Crystal record: As3InO4Se2 (Amm2)

As3InO4Se2 was modelled from Bi3InO4Se2 (Amm2; itself made from Bi2O2Se by substitution) by replacing Bi by As.

Method
The geometry is from PBEsol (VASP, 520 eV cutoff) under symmetry constraints. Values from the machine-learned potential MACE-MPA-0 follow a separate relaxation.

Computing times, on virtual CPUs of a shared server
Method | k-points | One run
PBEsol (VASP) | 6×6×6 | 2.4 min on 2 CPUs
MACE-MPA-0 | n/a | 1.3 s on 1 CPU
One run is the wall time to compute the 10-atom cell from scratch, at fixed geometry with those k-points, plus any analysis of its bands, orbitals and charges, which differs between methods.

A machine-learned potential finds that this structure, once disturbed, distorts and gains at least 161 meV per atom. The density of states is a broadened average over interpolated bands, and can be 20% or more from the value at the Fermi level itself.

Properties
Property | PBEsol | MACE-MPA-0
Formation energy (eV/atom) | −0.759 | −0.761
Volume per atom (Å³) | 14.72 | 15.42
Density of states at E_F (states/eV per atom) | 0.09 | n/a

It has no band gap in PBEsol, and the states at the Fermi level are mainly Se p.

Stability
At 0 K, MACE-MPA-0 finds it unstable, with imaginary vibration at the zone centre (down to 132i cm⁻¹).

Structure
The crystal is orthorhombic (Amm2). Its primitive cell in extended XYZ format, in Å:
10
Lattice="5.024 0 0 0 2.5139 5.8269 0 -2.5139 5.8269" pbc="T T T"
O 3.754 -1.24 8.681
O 3.754 1.24 8.681
O 1.27 1.24 8.681
O 1.27 -1.24 8.681
Se 0 0 11.456
Se 2.512 0 5.604
In 0 0 4.364
As 0 0 7.764
As 2.512 0 1.9
As 2.512 0 9.937